Relaxed structures from a DFT study of F on As's site in GaAs (F-43m); F relaxed off the site

They can include metastable forms, forms that only their symmetry keeps from distorting, and reference structures, such as a clean host or a free molecule. Many lattices were held, and may come from another functional.

A supercell with the defect (31 As, 1 F and 32 Ga atoms, charge +2), relaxed in r2SCAN:
64
Lattice="0 11.3437 0 -11.3437 0 0 0 0 11.3437" pbc="T T T"
Ga -11.329 5.718 0.015
Ga -5.642 11.339 0.008
Ga -11.276 11.216 0.068
F -9.925 0.621 1.418
As -4.253 1.421 1.418
As -1.444 4.289 1.385
As -9.925 7.12 1.418
As -4.253 7.114 1.418
As -7.086 9.909 1.371
As -7.062 4.289 1.451
As -1.42 9.909 1.465
Ga -5.674 2.809 2.839
Ga -8.522 5.718 2.822
Ga -5.681 8.516 2.845
Ga -8.575 11.217 2.769
Ga -2.866 11.339 2.83
Ga -2.878 5.688 2.859
Ga -0.03 8.468 2.867
Ga -0.281 3.113 3.118
As -7.18 1.402 4.163
As -1.448 1.383 4.285
As -4.275 4.241 4.257
As -9.892 4.289 4.281
As -7.09 7.093 4.253
As -1.443 7.073 4.28
As -9.972 9.909 4.256
As -4.262 9.928 4.256
Ga -5.711 11.342 5.633
Ga -8.505 2.808 5.671
Ga -2.866 2.849 5.703
Ga -5.673 5.677 5.672
Ga -0.022 5.688 5.715
Ga -8.499 8.516 5.664
Ga -2.85 8.514 5.687
Ga -11.337 11.339 5.703
As -9.925 1.421 7.09
As -4.253 1.391 7.09
As -7.086 4.241 7.067
As -1.42 4.241 7.112
As -9.925 7.114 7.09
As -4.253 7.086 7.09
As -7.087 9.928 7.081
As -1.419 9.928 7.098
Ga -5.642 2.849 8.478
Ga -0.003 2.809 8.511
Ga -8.486 5.688 8.467
Ga -2.835 5.677 8.51
Ga -5.658 8.514 8.495
Ga -0.008 8.516 8.517
Ga -8.515 11.339 8.479
Ga -2.797 11.342 8.548
As -7.058 1.383 9.895
As -4.23 4.241 9.923
As -9.958 4.289 9.899
As -7.062 7.073 9.899
As -1.416 7.093 9.926
As -9.877 9.909 9.923
As -4.245 9.928 9.923
As -1.326 1.402 10.017
Ga -8.227 3.113 11.063
Ga -2.834 2.808 11.342
Ga -5.63 5.688 11.322
Ga -8.478 8.468 11.315
Ga -2.827 8.516 11.336

A supercell with the defect (107 As, 1 F and 108 Ga atoms, charge +2), relaxed in r2SCAN:
216
Lattice="0 17.0155 0 -17.0155 0 0 0 0 17.0155" pbc="T T T"
Ga -2.846 2.808 0.005
Ga -17 5.728 0.014
Ga -5.667 5.664 0
Ga -2.837 8.514 0
Ga -5.668 11.348 -0.001
Ga -0.001 11.338 -0.001
Ga -8.503 14.178 -0.001
Ga -11.306 17.01 0.008
Ga -16.951 16.881 0.065
F -15.596 0.615 1.417
As -9.909 1.419 1.413
As -4.27 1.418 1.423
As -12.734 4.292 1.447
As -7.089 4.254 1.418
As -1.444 4.291 1.389
As -15.597 7.135 1.417
As -9.913 7.102 1.422
As -4.265 7.101 1.413
As -12.754 9.931 1.418
As -7.09 9.933 1.418
As -1.425 9.93 1.419
As -15.598 12.749 1.419
As -9.928 12.765 1.412
As -4.252 12.764 1.424
As -12.759 15.573 1.371
As -7.09 15.595 1.419
As -1.421 15.573 1.468
Ga -11.332 2.808 2.831
Ga -5.685 2.839 2.844
Ga -14.193 5.728 2.821
Ga -8.512 5.664 2.835
Ga -11.341 8.514 2.835
Ga -5.687 8.51 2.843
Ga -0.013 8.532 2.849
Ga -14.178 11.338 2.837
Ga -8.511 11.348 2.836
Ga -2.852 11.332 2.84
Ga -11.342 14.173 2.841
Ga -5.677 14.176 2.838
Ga -14.245 16.881 2.772
Ga -8.501 17.009 2.839
Ga -2.874 17.008 2.83
Ga -2.871 5.71 2.862
Ga -0.02 14.12 2.856
Ga -0.284 3.114 3.12
As -12.862 1.409 4.153
As -9.938 4.243 4.249
As -9.936 15.601 4.246
As -7.094 1.416 4.258
As -1.452 1.382 4.288
As -15.568 4.291 4.28
As -4.267 4.258 4.26
As -12.758 7.093 4.257
As -7.102 7.084 4.255
As -1.427 7.107 4.263
As -15.598 9.93 4.261
As -9.927 9.928 4.254
As -4.269 9.922 4.261
As -1.438 12.731 4.274
As -12.766 12.76 4.251
As -7.098 12.765 4.256
As -15.647 15.573 4.257
As -4.261 15.59 4.264
Ga -11.394 17.012 5.622
Ga -14.185 2.808 5.682
Ga -8.516 2.831 5.672
Ga -2.873 2.856 5.709
Ga -11.345 5.666 5.67
Ga -5.686 5.677 5.683
Ga -0.026 5.71 5.707
Ga -14.179 8.514 5.673
Ga -8.513 8.509 5.673
Ga -2.852 8.518 5.688
Ga -11.343 11.345 5.673
Ga -5.682 11.347 5.677
Ga -0.004 11.332 5.688
Ga -14.175 14.173 5.673
Ga -8.515 14.183 5.674
Ga -2.843 14.17 5.68
Ga -17.009 17.008 5.711
Ga -5.681 17.013 5.676
As -15.603 1.418 7.106
As -9.959 1.409 7.057
As -4.267 1.409 7.103
As -12.766 4.242 7.077
As -7.099 4.248 7.091
As -1.424 4.258 7.103
As -15.592 7.101 7.101
As -9.93 7.086 7.085
As -4.262 7.088 7.098
As -12.762 9.928 7.089
As -7.095 9.924 7.092
As -1.425 9.922 7.105
As -15.604 12.764 7.088
As -9.928 12.762 7.089
As -4.262 12.76 7.098
As -12.771 15.601 7.081
As -7.096 15.597 7.091
As -1.428 15.59 7.097
Ga -8.522 0.001 8.494
Ga -11.343 2.831 8.499
Ga -5.68 2.839 8.517
Ga -0.007 2.839 8.521
Ga -14.179 5.664 8.503
Ga -8.509 5.674 8.506
Ga -2.847 5.677 8.522
Ga -11.342 8.509 8.503
Ga -5.676 8.511 8.513
Ga -0.007 8.51 8.523
Ga -14.178 11.349 8.504
Ga -8.508 11.345 8.507
Ga -2.841 11.347 8.518
Ga -11.342 14.183 8.501
Ga -5.677 14.181 8.513
Ga -0.001 14.176 8.513
Ga -14.177 17.009 8.514
Ga -2.839 17.013 8.517
As -12.758 1.417 9.921
As -7.09 1.409 9.926
As -1.421 1.416 9.93
As -9.925 4.248 9.916
As -4.255 4.248 9.935
As -15.597 4.254 9.926
As -12.76 7.085 9.914
As -7.09 7.087 9.926
As -1.419 7.084 9.938
As -15.597 9.933 9.926
As -9.925 9.925 9.921
As -4.255 9.924 9.931
As -12.76 12.766 9.92
As -7.09 12.76 9.927
As -1.42 12.765 9.934
As -15.598 15.595 9.926
As -9.926 15.598 9.921
As -4.255 15.597 9.933
Ga -11.341 -0.001 11.336
Ga -14.171 2.84 11.33
Ga -8.498 2.84 11.334
Ga -11.331 5.678 11.328
Ga -5.67 5.674 11.345
Ga 0.001 5.664 11.348
Ga -14.171 8.511 11.327
Ga -8.502 8.512 11.338
Ga -2.837 8.509 11.349
Ga -11.338 11.348 11.334
Ga -5.671 11.345 11.345
Ga 0 11.348 11.347
Ga -14.178 14.178 11.339
Ga -8.503 14.182 11.339
Ga -0.002 17.009 11.337
Ga -5.658 0.001 11.359
Ga -2.836 2.831 11.352
Ga -2.837 14.183 11.352
As -15.593 1.419 12.745
As -9.913 1.412 12.749
As -12.755 4.259 12.748
As -15.601 7.102 12.749
As -12.755 9.923 12.747
As -4.22 1.409 12.795
As -7.08 4.248 12.761
As -1.413 4.243 12.774
As -9.917 7.089 12.753
As -4.249 7.086 12.766
As -7.085 9.925 12.761
As -1.418 9.928 12.764
As -15.592 12.765 12.764
As -9.919 12.762 12.755
As -4.252 12.762 12.764
As -12.753 15.593 12.756
As -7.085 15.598 12.763
As -1.409 15.601 12.772
Ga -11.307 2.858 14.143
Ga -14.152 5.711 14.143
Ga -14.188 17.01 14.142
Ga -8.5 -0.001 14.177
Ga -17.01 2.808 14.169
Ga -5.662 2.831 14.179
Ga -8.492 5.678 14.168
Ga -2.834 5.666 14.181
Ga -11.326 8.519 14.162
Ga -5.666 8.509 14.178
Ga 0.001 8.514 14.177
Ga -14.174 11.333 14.163
Ga -8.497 11.348 14.174
Ga -2.836 11.345 14.179
Ga -11.337 14.172 14.173
Ga -5.665 14.183 14.178
Ga -0.005 14.173 14.179
Ga -2.785 17.012 14.231
As -12.728 1.383 15.564
As -7.085 1.417 15.595
As -4.241 4.242 15.603
As -15.626 4.292 15.57
As -9.912 4.259 15.591
As -12.752 7.108 15.588
As -7.077 7.085 15.596
As -1.42 7.093 15.594
As -15.597 9.931 15.59
As -9.911 9.923 15.591
As -4.253 9.928 15.598
As -12.743 12.732 15.579
As -7.083 12.766 15.597
As -1.415 12.76 15.602
As -15.55 15.573 15.595
As -9.92 15.593 15.589
As -4.244 15.601 15.607
As -1.317 1.409 15.698
Ga -13.896 3.114 16.732
Ga -8.494 2.84 17.007
Ga -11.307 5.711 16.988
Ga -14.165 8.533 17.002
Ga -8.491 8.511 17.007
Ga -11.327 11.333 17.011
Ga -14.16 14.121 16.996
Ga -2.837 14.173 17.011
Ga -5.678 17.009 17.013

A supercell with the defect (31 As, 1 F and 32 Ga atoms, charge +2), relaxed in HSE06 with r2SCAN's correction to the forces for the k-mesh:
64
Lattice="0 11.3332 0 -11.3332 0 0 0 0 11.3332" pbc="T T T"
Ga -11.318 5.713 0.015
Ga -5.636 11.329 0.007
Ga -11.272 11.198 0.063
F -9.917 0.603 1.417
As -4.25 1.42 1.417
As -7.052 4.289 1.45
As -1.446 4.289 1.383
As -9.916 7.114 1.417
As -4.249 7.108 1.417
As -7.077 9.898 1.369
As -1.422 9.897 1.464
Ga -5.669 2.806 2.837
Ga -8.514 5.713 2.819
Ga -5.674 8.508 2.842
Ga -8.562 11.199 2.773
Ga -2.864 11.328 2.827
Ga -2.877 5.684 2.855
Ga -0.031 8.46 2.865
Ga -0.293 3.122 3.128
As -7.172 1.399 4.161
As -7.083 7.087 4.249
As -1.451 1.38 4.285
As -4.271 4.237 4.253
As -9.882 4.288 4.281
As -1.443 7.065 4.277
As -9.963 9.897 4.256
As -4.258 9.919 4.253
Ga -5.705 0 5.629
Ga -8.497 2.806 5.666
Ga -2.865 2.845 5.699
Ga -5.667 5.672 5.666
Ga -0.021 5.684 5.711
Ga -8.492 8.507 5.66
Ga -2.847 8.506 5.681
Ga -11.326 11.328 5.698
As -9.916 1.42 7.084
As -4.249 1.39 7.083
As -7.079 4.237 7.061
As -1.419 4.236 7.106
As -9.916 7.108 7.083
As -4.249 7.079 7.083
As -7.08 9.919 7.074
As -1.418 9.919 7.092
Ga -2.795 0 8.539
Ga -5.634 2.846 8.469
Ga -0.003 2.806 8.503
Ga -8.479 5.684 8.457
Ga -2.832 5.671 8.501
Ga -5.653 8.506 8.487
Ga -0.008 8.507 8.508
Ga -8.506 11.329 8.47
As -7.048 1.382 9.882
As -4.227 4.237 9.914
As -9.948 4.289 9.886
As -7.056 7.066 9.89
As -1.415 7.087 9.917
As -9.868 9.897 9.912
As -4.24 9.919 9.914
As -1.327 1.399 10.006
Ga -8.205 3.125 11.04
Ga -2.832 2.806 11.332
Ga -5.623 5.684 11.313
Ga -8.469 8.459 11.304
Ga -2.826 8.507 11.326

A supercell with the defect (31 As, 1 F and 32 Ga atoms, charge +2), relaxed in PBEsol with r2SCAN's correction to the forces for the k-mesh:
64
Lattice="0 11.3667 0 -11.3667 0 0 0 0 11.3667" pbc="T T T"
Ga -11.35 5.733 0.016
Ga -5.65 11.363 0.007
Ga -11.294 11.237 0.074
F -9.945 0.634 1.421
As -4.262 1.427 1.421
As -1.451 4.303 1.383
As -9.945 7.141 1.421
As -4.262 7.131 1.42
As -7.098 9.927 1.369
As -7.072 4.302 1.458
As -1.426 9.927 1.472
Ga -5.686 2.813 2.848
Ga -8.54 5.733 2.826
Ga -8.598 11.238 2.77
Ga -2.876 11.362 2.837
Ga -2.885 5.697 2.862
Ga -5.693 8.535 2.852
Ga -0.034 8.482 2.877
Ga -0.286 3.123 3.129
As -7.196 1.399 4.169
As -1.456 1.38 4.299
As -4.285 4.249 4.266
As -9.907 4.302 4.293
As -7.103 7.107 4.263
As -1.45 7.082 4.292
As -9.996 9.927 4.269
As -4.272 9.947 4.268
Ga -5.725 0.002 5.643
Ga -8.519 2.813 5.681
Ga -2.871 2.854 5.714
Ga -5.684 5.688 5.683
Ga -0.02 5.697 5.728
Ga -8.515 8.535 5.674
Ga -2.856 8.53 5.699
Ga -11.361 11.361 5.718
As -9.945 1.427 7.104
As -4.262 1.392 7.105
As -7.1 4.248 7.08
As -1.424 4.249 7.128
As -9.945 7.131 7.104
As -4.262 7.099 7.105
As -7.099 9.948 7.095
As -1.425 9.947 7.114
Ga -0.005 2.813 8.529
Ga -5.653 2.855 8.495
Ga -8.504 5.697 8.481
Ga -2.841 5.688 8.527
Ga -5.67 8.531 8.512
Ga -0.009 8.535 8.535
Ga -8.531 11.363 8.493
Ga -2.801 0.002 8.567
As -7.067 1.382 9.91
As -4.238 4.248 9.942
As -9.982 4.302 9.914
As -7.074 7.082 9.916
As -1.42 7.107 9.946
As -9.893 9.927 9.94
As -4.253 9.948 9.942
As -1.327 1.399 10.039
Ga -8.239 3.123 11.082
Ga -5.639 5.697 11.346
Ga -8.49 8.481 11.333
Ga -2.838 2.813 11.362
Ga -2.832 8.535 11.358
